Relaxed structures: Ti7Cr6

In Ti7Cr6, every Cr atom was replaced by Nb, Mo or W. Each began in the structure of Ti7Cr6, and the atoms and the lattice relaxed within its symmetry.

Ti7Cr6 (R-3m), relaxed in PBEsol (GPAW):
{"group": "R-3m", "cell": {"a": 4.778, "c": 27.424}, "sites": [["Cr", "18h", 0.0049, 0.5024, 0.4099], ["Ti", "3a", 0, 0, 0], ["Ti", "6c", 0, 0, 0.1671], ["Ti", "6c", 0, 0, 0.3521], ["Ti", "6c", 0, 0, 0.4562]]}

Ti7Nb6 (R-3m), unstable to distortion according to a learned potential, relaxed in PBEsol (GPAW):
{"group": "R-3m", "cell": {"a": 5.263, "c": 28.494}, "sites": [["Nb", "18h", 0.0043, 0.5022, 0.4106], ["Ti", "3a", 0, 0, 0], ["Ti", "6c", 0, 0, 0.1662], ["Ti", "6c", 0, 0, 0.3513], ["Ti", "6c", 0, 0, 0.4572]]}

Ti7Mo6 (R-3m), relaxed in PBEsol (GPAW):
{"group": "R-3m", "cell": {"a": 5.115, "c": 28.001}, "sites": [["Mo", "18h", 0.0028, 0.5014, 0.4106], ["Ti", "3a", 0, 0, 0], ["Ti", "6c", 0, 0, 0.1675], ["Ti", "6c", 0, 0, 0.3517], ["Ti", "6c", 0, 0, 0.4574]]}

Ti7W6 (R-3m), relaxed in PBEsol (GPAW):
{"group": "R-3m", "cell": {"a": 5.185, "c": 27.788}, "sites": [["Ti", "3a", 0, 0, 0], ["Ti", "6c", 0, 0, 0.1675], ["Ti", "6c", 0, 0, 0.3519], ["Ti", "6c", 0, 0, 0.4572], ["W", "18h", 0.0023, 0.5012, 0.411]]}

Ti7Mo6 (R-3m), held on the lattice of Ti7Cr6, relaxed in r2SCAN (VASP):
{"group": "R-3m", "cell": {"a": 4.794, "c": 27.791}, "sites": [["Mo", "18h", 0.0021, 0.501, 0.4108], ["Ti", "3a", 0, 0, 0], ["Ti", "6c", 0, 0, 0.1678], ["Ti", "6c", 0, 0, 0.3518], ["Ti", "6c", 0, 0, 0.4598]]}

Ti7Mo6 (R-3m), held on the lattice of Ti7Cr6, relaxed in PBEsol (GPAW):
{"group": "R-3m", "cell": {"a": 4.777, "c": 27.427}, "sites": [["Mo", "18h", 0.0023, 0.5011, 0.4108], ["Ti", "3a", 0, 0, 0], ["Ti", "6c", 0, 0, 0.1677], ["Ti", "6c", 0, 0, 0.3517], ["Ti", "6c", 0, 0, 0.4594]]}
